Relaxed structures: MoReTe4

A uniaxial stress strained MoReTe4 along [010]. Positive strain is tensile. Indices refer to the conventional cell of the ordered crystal (C2/m). The atoms and the rest of the lattice relaxed, so that the only stress is the imposed one.

MoReTe4 (C2/m), -2.4% uniaxial strain along [010], relaxed in rev-vdW-DF2 (VASP):
{"group": "C2/m", "cell": {"a": 29.51, "b": 3.335, "c": 6.308, "beta": 100.64}, "sites": [["Mo", "4i", 0.1241, 0, 0.4038], ["Re", "4i", 0.1237, 0.5, 0.0135], ["Te", "4i", 0.0537, 0.5, 0.2267], ["Te", "4i", 0.0688, 0, 0.7292], ["Te", "4i", 0.1794, 0, 0.8264], ["Te", "4i", 0.1941, 0.5, 0.3447]]}

MoReTe4 (C2/m), -1.2% uniaxial strain along [010], relaxed in rev-vdW-DF2 (VASP):
{"group": "C2/m", "cell": {"a": 29.394, "b": 3.376, "c": 6.254, "beta": 100.81}, "sites": [["Mo", "4i", 0.1242, 0, 0.4063], ["Re", "4i", 0.1238, 0.5, 0.0106], ["Te", "4i", 0.0539, 0.5, 0.2281], ["Te", "4i", 0.0681, 0, 0.7303], ["Te", "4i", 0.1802, 0, 0.8307], ["Te", "4i", 0.194, 0.5, 0.3479]]}

MoReTe4 (C2/m), +1.2% uniaxial strain along [010], relaxed in rev-vdW-DF2 (VASP):
{"group": "C2/m", "cell": {"a": 29.15, "b": 3.459, "c": 6.172, "beta": 101.14}, "sites": [["Mo", "4i", 0.1244, 0, 0.4119], ["Re", "4i", 0.124, 0.5, 0.0047], ["Te", "4i", 0.0544, 0.5, 0.2298], ["Te", "4i", 0.067, 0, 0.7319], ["Te", "4i", 0.1817, 0, 0.8382], ["Te", "4i", 0.1938, 0.5, 0.3535]]}

MoReTe4 (C2/m), +2.4% uniaxial strain along [010], relaxed in rev-vdW-DF2 (VASP):
{"group": "C2/m", "cell": {"a": 28.972, "b": 3.5, "c": 6.14, "beta": 101.37}, "sites": [["Mo", "4i", 0.1247, 0, 0.4176], ["Re", "4i", 0.1242, 0.5, 0.001], ["Te", "4i", 0.055, 0.5, 0.2309], ["Te", "4i", 0.0664, 0, 0.7336], ["Te", "4i", 0.1828, 0, 0.8436], ["Te", "4i", 0.1938, 0.5, 0.3568]]}

MoReTe4 (C2/m), +2.4% uniaxial strain along [010], other dimensions held, relaxed in rev-vdW-DF2 (VASP):
{"group": "C2/m", "cell": {"a": 29.298, "b": 3.5, "c": 6.212, "beta": 100.93}, "sites": [["Mo", "4i", 0.1245, 0, 0.4138], ["Re", "4i", 0.1241, 0.5, 0.0034], ["Te", "4i", 0.0555, 0.5, 0.2321], ["Te", "4i", 0.0676, 0, 0.7349], ["Te", "4i", 0.1813, 0, 0.8383], ["Te", "4i", 0.193, 0.5, 0.3525]]}
